Computed properties of BeZn2SSe2 (Imm2)

This crystal was modelled from MgZn2SSe2 (Imm2; itself made from ZnSe by substitution) by replacing Mg by Be.

The geometry is from r2SCAN (VASP, 450 eV cutoff) under symmetry constraints. Single-point runs followed with the hybrid HSE06 (VASP).

Computing times, on virtual CPUs of a shared Intel Xeon server
Method | k-points | One run
r2SCAN (VASP) | 6×6×6 | not given
TASK (GPAW) | 6×6×6 | 7.2 min on 2 CPUs
HSE06 (VASP) | 4×4×4 | not given
PBE0 (VASP) | 4×4×4 | not given
One run is the wall time to compute the 6-atom cell from scratch, at fixed geometry with those k-points, plus any analysis of its bands, orbitals and charges, which differs between methods.

The formation energy's elemental references include the S8 molecule. For the thermal conductivity, force constants were fitted to randomly displaced supercells, with k-meshes of their own, for the phonons' Boltzmann equation with three-phonon, four-phonon and isotope scattering. The crystal is perfect, ordered and at its 0 K volume, and conduction and scattering by electrons are left out. With r2SCAN or PBEsol, half of about 90 measured crystals came within a fifth and nine in ten within a factor of 2, not counting the softest and most anharmonic, for which no value is given. Where no program gave Born charges under r2SCAN, PBEsol's were used, which in eleven tests changed a value by up to 4%. A random alloy can conduct several times less than an ordered one, and tens of times less if its masses differ widely. A learned potential lacks long-range dipole forces, and is typically 10 to 25% from DFT.

The crystal is orthorhombic (Imm2). Its primitive cell in extended XYZ format, in Å:
6
Lattice="0 -3.7985 0 -3.8173 0 0 1.9087 -1.8992 -8.1773" pbc="T T T"
Be 0 -3.798 -5.363
S 0 -1.899 -4.263
Zn -1.909 -1.899 -8.095
Zn -1.909 -1.899 -2.906
Se -1.909 -3.798 -1.405
Se -1.909 -3.798 -6.588

Property | r2SCAN | HSE06
Band gap (eV) | 2.65 | 3.20
Formation energy (eV/atom) | −0.904 | n/a
Volume per atom (Å³) | 19.76 | n/a
Mean lattice thermal conductivity at 300 K (W/(m K)) | 15.4 | n/a

In r2SCAN the gap is direct; the valence edge is mainly Se p. LDA in the program Quantum ESPRESSO disagrees on the band gap, giving 1.83 eV.

At 0 K, PBEsol in the program VASP finds no imaginary vibration at the zone centre.